Relaxed structures: NbRu2Al

In NbRu2Al, every Nb atom was replaced by Mo or W. Each began in the structure of NbRu2Al, and the atoms and the lattice relaxed within its symmetry.

MoRu2Al (Fm-3m), relaxed in BLYP (Quantum ESPRESSO):
{"group": "Fm-3m", "cell": {"a": 6.195}, "sites": [["Al", "4a", 0, 0, 0], ["Mo", "4b", 0, 0, 0.5], ["Ru", "8c", 0.25, 0.25, 0.25]]}

MoRu2Al (Fm-3m), relaxed in optB88-vdW (CP2K):
{"group": "Fm-3m", "cell": {"a": 6.136}, "sites": [["Al", "4a", 0, 0, 0], ["Mo", "4b", 0, 0, 0.5], ["Ru", "8c", 0.25, 0.25, 0.25]]}

WRu2Al (Fm-3m), relaxed in PBE (GPAW):
{"group": "Fm-3m", "cell": {"a": 6.128}, "sites": [["Al", "4a", 0, 0, 0], ["Ru", "8c", 0.25, 0.25, 0.25], ["W", "4b", 0, 0, 0.5]]}

WRu2Al (Fm-3m), held on the lattice of NbRu2Al, relaxed in PBE (GPAW):
{"group": "Fm-3m", "cell": {"a": 6.182}, "sites": [["Al", "4a", 0, 0, 0], ["Ru", "8c", 0.25, 0.25, 0.25], ["W", "4b", 0, 0, 0.5]]}
